Fe4Si5Ge3 (C2)

This crystal was modelled from FeGe2 (I4/mcm) by relaxing it anew from a structure of space group P42/mnm, then replacing 62.5% of the Ge by Si in an ordered pattern.

Our DFT code relaxed the cell in r2SCAN, with our DFT code's soft PAW datasets, plane waves to 500 eV, Gaussian smearing of 0.02 eV. A copy was also relaxed with the hybrid HSE06 (our DFT code) and PBEsol (our DFT code).

Computing times, on virtual CPUs of a shared AMD EPYC server
Method | k-points | One run
r2SCAN (our DFT code) | 5×5×5 | 84 s on 1 CPU
r2SCAN (VASP) | 5×5×5 | not given
PBEsol (our DFT code) | 5×5×5 | 60 s on 1 CPU
SCAN (VASP) | 5×5×5 | not given
TPSSh (VASP) | 3×3×3 | not given
HSE06 (our DFT code) | 3×3×3 | 2 min on 1 CPU
One run is the wall time to compute the 12-atom cell from scratch, at fixed geometry with those k-points, plus any analysis of its bands, orbitals and charges, which differs between methods. Semilocal runs correct the energies, forces and stresses of TPSSh (VASP) and HSE06 (our DFT code) for a coarse k-mesh, and a single run's time leaves them out.

The properties listed below are for a state with no moment on Fe. The HSE06 k-mesh is coarse, which can put its gap about 0.05 eV off.

{"space_group": "C2 (No. 5)", "abc_angstrom": [9.852, 7.987, 5.685], "angles": [90, 125.21, 90], "sites": [["Fe", "4c", 0.0061, 0.003, 0.259], ["Fe", "2a", 0, 0.4948, 0], ["Fe", "2b", 0, 0.501, 0.5], ["Ge", "4c", 0.277, 0.9996, 0.0269], ["Si", "4c", 0.2169, 0.4994, 0.4666], ["Si", "2a", 0, 0.2184, 0], ["Si", "2b", 0, 0.2209, 0.5], ["Ge", "2a", 0, 0.7786, 0], ["Si", "2b", 0, 0.7823, 0.5]]}

At 0 K, PBEsol finds no imaginary vibration at the zone centre. In r2SCAN it is unstable against its elements.

Property | r2SCAN | HSE06 | PBEsol
Band gap (eV) | 0.45 | 0.86 | 0.14
Formation energy (eV/atom) | 0.104 | 0.255 | −0.183
Volume per atom (Å³) | 15.23 | 14.92 | 15.07
Bulk modulus (GPa) | 140 | n/a | 143
Harmonic-mean hole mass (m_e) | 0.27 | 0.24 | n/a
Shear modulus (GPa) | 76 | n/a | 68

In r2SCAN the gap is indirect; the conduction edge is mainly Fe d.